Relaxed structures: Ga4P3As

In Ga4P3As, one As atom in 4 was replaced by Si or Se. All runs used one cell of 32 atoms, in which the atoms and the lattice relaxed.

Ga4P3As (R-3m), relaxed in PBE+D3 (GPAW):
{"group": "R-3m", "cell": {"a": 7.863, "c": 19.45}, "sites": [["As", "6c", 0, 0, 0.4381], ["Ga", "6c", 0, 0, 0.0642], ["Ga", "18h", 0.0076, 0.5038, 0.9365], ["P", "18h", 0.0003, 0.5002, 0.5573]]}

Si substituting for As in Ga4P3As (R-3m), 1 in 4, spin-polarized, relaxed in PBE (VASP):
{"group": "R3m", "cell": {"a": 7.841, "c": 39.029}, "sites": [["As", "3a", 0, 0, 0.2205], ["As", "3a", 0, 0, 0.7187], ["As", "3a", 0, 0, 0.7805], ["Ga", "3a", 0, 0, 0.0324], ["Ga", "3a", 0, 0, 0.468], ["Ga", "3a", 0, 0, 0.5324], ["Ga", "3a", 0, 0, 0.9679], ["Ga", "9b", 0.0004, 0.5002, 0.9677], ["Ga", "9b", 0.008, 0.504, 0.5317], ["Ga", "9b", 0.0088, 0.5044, 0.0314], ["Ga", "9b", 0.1706, 0.3412, 0.8015], ["P", "9b", 0.0003, 0.5002, 0.222], ["P", "9b", 0.0007, 0.5003, 0.2789], ["P", "9b", 0.1667, 0.3334, 0.0548], ["P", "9b", 0.1668, 0.3337, 0.112], ["Si", "3a", 0, 0, 0.2797]]}

Si substituting for As in Ga4P3As (R-3m), 1 in 4, spin-polarized, relaxed in PBE+D3 (GPAW):
{"group": "R3m", "cell": {"a": 7.841, "c": 38.98}, "sites": [["As", "3a", 0, 0, 0.2204], ["As", "3a", 0, 0, 0.7189], ["As", "3a", 0, 0, 0.7805], ["Ga", "3a", 0, 0, 0.0322], ["Ga", "3a", 0, 0, 0.4681], ["Ga", "3a", 0, 0, 0.5322], ["Ga", "3a", 0, 0, 0.9681], ["Ga", "9b", 0.0003, 0.5002, 0.968], ["Ga", "9b", 0.0078, 0.5039, 0.5315], ["Ga", "9b", 0.0081, 0.5041, 0.0313], ["Ga", "9b", 0.1703, 0.3406, 0.8016], ["P", "9b", 0.0001, 0.5, 0.7215], ["P", "9b", 0.0004, 0.5002, 0.2219], ["P", "9b", 0.0006, 0.5003, 0.2789], ["P", "9b", 0.1669, 0.3338, 0.112], ["Si", "3a", 0, 0, 0.2795]]}

Se substituting for As in Ga4P3As (R-3m), 1 in 4, relaxed in PBE (VASP):
{"group": "R3m", "cell": {"a": 7.885, "c": 39.075}, "sites": [["As", "3a", 0, 0, 0.2189], ["As", "3a", 0, 0, 0.2812], ["As", "3a", 0, 0, 0.7833], ["Ga", "3a", 0, 0, 0.0322], ["Ga", "3a", 0, 0, 0.4681], ["Ga", "3a", 0, 0, 0.5324], ["Ga", "3a", 0, 0, 0.9678], ["Ga", "9b", 0.0086, 0.5043, 0.532], ["Ga", "9b", 0.0205, 0.5102, 0.0306], ["Ga", "9b", 0.1716, 0.3432, 0.3008], ["Ga", "9b", 0.1722, 0.3444, 0.8019], ["P", "9b", 0, 0.5, 0.2212], ["P", "9b", 0.0018, 0.5009, 0.7218], ["P", "9b", 0.1668, 0.3335, 0.1125], ["P", "9b", 0.1672, 0.3343, 0.6119], ["Se", "3a", 0, 0, 0.7187]]}

Se substituting for As in Ga4P3As (R-3m), 1 in 4, relaxed in PBE+D3 (GPAW):
{"group": "R3m", "cell": {"a": 7.877, "c": 38.983}, "sites": [["As", "3a", 0, 0, 0.2171], ["As", "3a", 0, 0, 0.7189], ["As", "3a", 0, 0, 0.781], ["Ga", "3a", 0, 0, 0.0321], ["Ga", "3a", 0, 0, 0.4678], ["Ga", "3a", 0, 0, 0.5318], ["Ga", "3a", 0, 0, 0.968], ["Ga", "9b", 0.0094, 0.5047, 0.0323], ["Ga", "9b", 0.0102, 0.5051, 0.5314], ["Ga", "9b", 0.1708, 0.3415, 0.8015], ["Ga", "9b", 0.1764, 0.3529, 0.3028], ["P", "9b", 0.0004, 0.5002, 0.2209], ["P", "9b", 0.0011, 0.5005, 0.7214], ["P", "9b", 0.1667, 0.3335, 0.1121], ["P", "9b", 0.1677, 0.3353, 0.6115], ["Se", "3a", 0, 0, 0.2814]]}
